Magnetic moments of Ag3VIrO5 (P1)

The starting structure is that of Li3FeIrO5 (P-1), with Fe replaced by V, and Li replaced by Ag.

VASP relaxed the atoms and the lattice in PBE+U, with PBE PAW potentials (O, V_pv, Ag, Ir), a 520 eV cutoff, Gaussian smearing of 0.05 eV, U = 3.25 eV on V d and 5×4×3 k-points along the computed cell's own vectors. r2SCAN was run once at that geometry, with no U, from the same starting spins. The spins are collinear and spin–orbit coupling is left out, so no moment has an orbital part. An atom's moment is the part within a sphere round it, so the atoms' moments needn't add up to the cell's. In a test, such moments on V to Ni lay typically 0.2 to 0.4 μB from measured ordered moments. In a test, a search of spin orders like the one below ended with antiparallel spins for three in four known antiferromagnets, and with parallel ones for seven in eight ferromagnets.

Computing times, on virtual CPUs of a shared server
Method | k-points | Work | Runs | Total CPU time
PBE+U (VASP) | 5×4×3 | 1 cell of 20 atoms, relaxed | 16 | 14 h
r2SCAN (VASP) | 5×4×3 | 1 cell of 20 atoms, fixed geometry | 1 | 3.8 h
A total includes any relaxation, mostly from another method's geometry, and further runs for band edges, spin states, other properties or references, whose cells and meshes can differ.

The atoms moved far, or the cell changed much in shape, as it relaxed. So its bonds may not be those of the starting structure. The relaxed crystal lies within 0.1 Å of the higher symmetry P-1. In a test of crystals so near a higher symmetry, about one in twenty had stopped over 1 meV per atom short of its minimum. In a metal, r2SCAN tends to overstate moments. The PBE+U formation energy is against the pure elements, each relaxed by the same method but with no U on V. It includes the fitted corrections of Wang et al. (2021) that the Materials Project uses: −0.687 eV for each O and −1.700 eV for each V. In a test on known compounds, such values lay typically 0.05 eV per atom from measured enthalpies, and over 0.18 in one case of ten. It doesn't show whether the crystal is stable against other compounds.

The crystal is triclinic, P1 (No. 1), with a = 5.551 Å, b = 7.306 Å, c = 7.885 Å, α = 114.3°, β = 96.4°, γ = 104.0°. These and the sites are of the conventional cell, and the computed one has 20 atoms.

Element | Site | Position | Spin moment in PBE+U (μB) | Spin moment in r2SCAN (μB)
O | 1a | 0.7927, 0.1316, 0.8009 | −0.02 | −0.04
O | 1a | 0.9383, 0.4989, 0.1640 | 0.00 | −0.02
O | 1a | 0.0873, 0.8927, 0.5639 | 0.09 | 0.13
O | 1a | 0.3462, 0.3044, 0.9690 | −0.02 | 0.01
O | 1a | 0.5513, 0.6783, 0.3434 | 0.03 | 0.10
O | 1a | 0.6549, 0.6954, 0.0314 | 0.02 | 0.01
O | 1a | 0.9107, 0.1067, 0.4363 | −0.07 | −0.04
O | 1a | 0.0622, 0.5003, 0.8360 | 0.00 | 0.02
O | 1a | 0.2067, 0.8675, 0.1977 | 0.04 | 0.12
O | 1a | 0.4482, 0.3229, 0.6573 | −0.01 | −0.02
V | 1a | 0.2989, 0.5991, 0.0995 | 1.90 | −1.78
V | 1a | 0.7017, 0.4003, 0.9007 | −1.90 | 1.76
Ag | 1a | 0.0885, 0.6951, 0.6973 | 0.01 | 0.01
Ag | 1a | 0.2880, 0.0962, 0.0956 | 0.00 | 0.00
Ag | 1a | 0.4994, 0.5006, 0.5003 | 0.00 | 0.00
Ag | 1a | 0.7124, 0.9041, 0.9047 | 0.00 | 0.00
Ag | 1a | 0.9121, 0.3043, 0.3028 | −0.01 | 0.00
Ag | 1a | 0.4998, 0.0018, 0.4990 | 0.02 | 0.08
Ir | 1a | 0.8955, 0.7944, 0.2942 | 0.37 | 0.36
Ir | 1a | 0.1051, 0.2052, 0.7058 | −0.25 | 0.04

Net spin moment of the 20-atom cell: PBE+U gives 0.23 μB, r2SCAN gives 0.78 μB
Formation energy: PBE+U gives −1.108 eV/atom
Volume: PBE+U gives 13.72 Å³ per atom

In PBE+U the state given has antiparallel spins that don't cancel, and no gap or one of under 0.1 eV. Its spins started with sizes of 3 μB on V. The crystal was first relaxed from a start with parallel spins, and one other pattern of signs was then tried at that geometry. That lay 1 meV per atom of V below the first state, so it was relaxed in its turn and is the one given. The first had parallel spins, with a net moment of 4.18 μB for this cell. So small a difference leaves the true order open. The relaxation kept the symmetry of the atoms and their starting spins. Any distortions of under 0.02 Å were then averaged out. The crystal started in the space group P-1 and ended in P1. That change may belong to this one state at 0 K, and need not be seen in a sample. r2SCAN reached another spin state than PBE+U did.